Relaxed structures: MoSSe

One point defect at a time was put into MoSSe: Se-on-S antisite; Mo-on-S antisite; Se vacancy. The perfect cell has 24 atoms. Its lattice was held, and the atoms relaxed.

MoSSe (P63mc), relaxed in LDA (Quantum ESPRESSO):
{"group": "P6_3mc", "cell": {"a": 3.183, "c": 12.35}, "sites": [["Mo", "2b", "1/3", "2/3", 0.7452], ["S", "2b", "1/3", "2/3", 0.1223], ["Se", "2b", "1/3", "2/3", 0.3826]]}

A neutral Se-on-S antisite in MoSSe (P63mc), 24-atom cell, relaxed in rev-vdW-DF2 (VASP):
{"group": "P3m1", "cell": {"a": 6.468, "c": 12.642}, "sites": [["Mo", "1a", 0, 0, 0.7446], ["Mo", "1c", "2/3", "1/3", 0.2472], ["Mo", "3d", 0.1682, 0.3364, 0.2473], ["Mo", "3d", 0.5001, 0.0002, 0.7442], ["S", "1c", "2/3", "1/3", 0.623], ["S", "3d", 0.1665, 0.333, 0.6231], ["S", "3d", 0.5, 0, 0.1261], ["Se", "1a", 0, 0, 0.1134], ["Se", "1a", 0, 0, 0.3808], ["Se", "1c", "2/3", "1/3", 0.8801], ["Se", "3d", 0.1671, 0.3342, 0.8797], ["Se", "3d", 0.5002, 0.0005, 0.3833]]}

A neutral Mo-on-S antisite in MoSSe (P63mc), 24-atom cell, spin-polarized, relaxed in rev-vdW-DF2 (VASP):
{"group": "P3m1", "cell": {"a": 6.468, "c": 12.642}, "sites": [["Mo", "1a", 0, 0, 0.09], ["Mo", "1a", 0, 0, 0.7496], ["Mo", "1c", "2/3", "1/3", 0.2419], ["Mo", "3d", 0.1648, 0.3295, 0.2416], ["Mo", "3d", 0.5005, 0.001, 0.7518], ["S", "1c", "2/3", "1/3", 0.63], ["S", "3d", 0.1673, 0.3347, 0.6298], ["S", "3d", 0.5026, 0.0051, 0.1196], ["Se", "1a", 0, 0, 0.3768], ["Se", "1c", "2/3", "1/3", 0.8877], ["Se", "3d", 0.1649, 0.3298, 0.8875], ["Se", "3d", 0.5005, 0.0009, 0.3779]]}

A neutral Se vacancy in MoSSe (P63mc), 24-atom cell, relaxed in rev-vdW-DF2 (VASP):
{"group": "P3m1", "cell": {"a": 6.468, "c": 12.642}, "sites": [["Mo", "1a", 0, 0, 0.7444], ["Mo", "1c", "2/3", "1/3", 0.2456], ["Mo", "3d", 0.0001, 0.5001, 0.7442], ["Mo", "3d", 0.1623, 0.3245, 0.2458], ["S", "1a", 0, 0, 0.1236], ["S", "1c", "2/3", "1/3", 0.6231], ["S", "3d", 0.0068, 0.5034, 0.1258], ["S", "3d", 0.1664, 0.3328, 0.623], ["Se", "1c", "2/3", "1/3", 0.8799], ["Se", "3d", 0.1667, 0.3335, 0.8799], ["Se", "3d", 0.5009, 0.0019, 0.3812]]}

A neutral Se vacancy in MoSSe (P63mc), 24-atom cell, relaxed in LDA (Quantum ESPRESSO):
{"group": "P3m1", "cell": {"a": 6.366, "c": 12.35}, "sites": [["Mo", "1a", 0, 0, 0.7445], ["Mo", "1c", "2/3", "1/3", 0.2455], ["Mo", "3d", 0.0001, 0.5, 0.7444], ["Mo", "3d", 0.1623, 0.3246, 0.2457], ["S", "1a", 0, 0, 0.122], ["S", "1c", "2/3", "1/3", 0.6214], ["S", "3d", 0.0072, 0.5036, 0.1241], ["S", "3d", 0.1666, 0.3331, 0.6216], ["Se", "1c", "2/3", "1/3", 0.8818], ["Se", "3d", 0.1667, 0.3334, 0.8818], ["Se", "3d", 0.5009, 0.0018, 0.3828]]}
